Relaxed structures: SnSi2

The amount of Sb in SnSi2 was varied, by putting it in place of one Sn atom (site 1 of 2) in cells of 24 and 12 atoms. In each cell the atoms and the lattice relaxed.

Sb substituting for Sn (site 1 of 2) in SnSi2 (P3m1), 12.5% Sb, relaxed in PBEsol (Quantum ESPRESSO):
{"group": "P3m1", "cell": {"a": 8.252, "c": 9.977}, "sites": [["Sb", "1a", 0, 0, 0.2386], ["Si", "1a", 0, 0, 0.5005], ["Si", "1b", "1/3", "2/3", 0.8574], ["Si", "1c", "2/3", "1/3", 0.1456], ["Si", "1c", "2/3", "1/3", 0.9109], ["Si", "3d", 0.0013, 0.5007, 0.5016], ["Si", "3d", 0.1659, 0.3317, 0.9129], ["Si", "3d", 0.1698, 0.3397, 0.1476], ["Si", "3d", 0.3328, 0.1664, 0.8526], ["Sn", "1b", "1/3", "2/3", 0.5961], ["Sn", "3d", 0.3344, 0.1672, 0.592], ["Sn", "3d", 0.502, 0.004, 0.2435]]}

Sb substituting for Sn (site 1 of 2) in SnSi2 (P3m1), 25% Sb, relaxed in PBEsol (Quantum ESPRESSO):
12
Lattice="2.0582 -3.5649 0 -4.1164 0 0 0 0 -20.0974" pbc="T T T"
Si -2.058 -1.188 -19.188
Si 0 -2.377 -18.619
Sn 0 -2.377 -16.001
Si 0 0 -15.076
Sn 0 0 -12.491
Si -2.058 -1.188 -11.56
Si -2.058 -1.188 -9.213
Si 0 -2.377 -8.577
Sn 0 -2.377 -5.975
Si 0 0 -5.051
Sb 0 0 -2.435
Si -2.058 -1.188 -1.424
